Relaxed structures: In2AsSb

One point defect at a time was put into In2AsSb: Sb-on-In antisite (next to 1 As and 3 Sb); As-on-Sb antisite; Cu interstitial. The perfect cell has 36 atoms. Its lattice was held, and the atoms relaxed.

A neutral As-on-Sb antisite in In2AsSb (P3m1), 36-atom cell, relaxed in r2SCAN (VASP):
{"group": "R3m", "cell": {"a": 13.405, "c": 22.089}, "sites": [["As", "3a", 0, 0, 0.2683], ["As", "9b", 0.2207, 0.1103, 0.1031], ["As", "9b", 0.2207, 0.1104, 0.4325], ["As", "9b", 0.2222, 0.4444, 0.4345], ["In", "3a", 0, 0, 0.0645], ["In", "3a", 0, 0, 0.3912], ["In", "3a", 0, 0, 0.7315], ["In", "9b", 0.2127, 0.1063, 0.2241], ["In", "9b", 0.2209, 0.1104, 0.5531], ["In", "9b", 0.2222, 0.1111, 0.8878], ["In", "18c", 0.0011, 0.3337, 0.7313], ["Sb", "3a", 0, 0, 0.6025], ["Sb", "3a", 0, 0, 0.9359], ["Sb", "18c", 0.0007, 0.3324, 0.2688]]}

A neutral As-on-Sb antisite in In2AsSb (P3m1), 36-atom cell, relaxed in PBEsol (VASP):
{"group": "R3m", "cell": {"a": 13.344, "c": 21.974}, "sites": [["As", "3a", 0, 0, 0.2683], ["As", "9b", 0.2207, 0.1104, 0.4323], ["As", "9b", 0.2207, 0.1104, 0.103], ["As", "9b", 0.2222, 0.4444, 0.4343], ["In", "3a", 0, 0, 0.0645], ["In", "3a", 0, 0, 0.3912], ["In", "3a", 0, 0, 0.7316], ["In", "9b", 0.2128, 0.1064, 0.2242], ["In", "9b", 0.2208, 0.1104, 0.5531], ["In", "9b", 0.2222, 0.1111, 0.8879], ["In", "18c", 0.0012, 0.3337, 0.7313], ["Sb", "3a", 0, 0, 0.6026], ["Sb", "3a", 0, 0, 0.936], ["Sb", "18c", 0.0007, 0.3325, 0.2689]]}

A neutral Cu interstitial in In2AsSb (P3m1), 36-atom cell, relaxed in r2SCAN (VASP):
{"group": "R3m", "cell": {"a": 13.405, "c": 22.089}, "sites": [["As", "9b", 0.1108, 0.5554, 0.2127], ["As", "9b", 0.1109, 0.2218, 0.2146], ["As", "9b", 0.1111, 0.2222, 0.88], ["Cu", "3a", 0, 0, 0.0353], ["In", "9b", 0.1061, 0.5531, 0.6661], ["In", "9b", 0.1094, 0.2189, 0.6655], ["In", "9b", 0.1109, 0.5554, 0.0012], ["In", "9b", 0.2211, 0.1105, 0.1794], ["In", "9b", 0.2212, 0.1106, 0.8448], ["In", "9b", 0.2217, 0.4434, 0.1785], ["Sb", "9b", 0.2207, 0.1103, 0.383], ["Sb", "9b", 0.2211, 0.4422, 0.7172], ["Sb", "9b", 0.222, 0.111, 0.7157]]}

A neutral Cu interstitial in In2AsSb (P3m1), 36-atom cell, relaxed in PBEsol (VASP):
{"group": "R3m", "cell": {"a": 13.344, "c": 21.974}, "sites": [["As", "9b", 0.1107, 0.5553, 0.2123], ["As", "9b", 0.1109, 0.2218, 0.2146], ["As", "9b", 0.111, 0.5555, 0.5464], ["Cu", "3a", 0, 0, 0.0342], ["In", "9b", 0.1063, 0.5532, 0.6662], ["In", "9b", 0.1094, 0.2188, 0.6654], ["In", "9b", 0.1109, 0.5555, 0.0014], ["In", "9b", 0.2208, 0.1104, 0.1794], ["In", "9b", 0.221, 0.1105, 0.8448], ["In", "9b", 0.2217, 0.4433, 0.1787], ["Sb", "9b", 0.2208, 0.1104, 0.3832], ["Sb", "9b", 0.2209, 0.4419, 0.7173], ["Sb", "9b", 0.2219, 0.111, 0.7159]]}
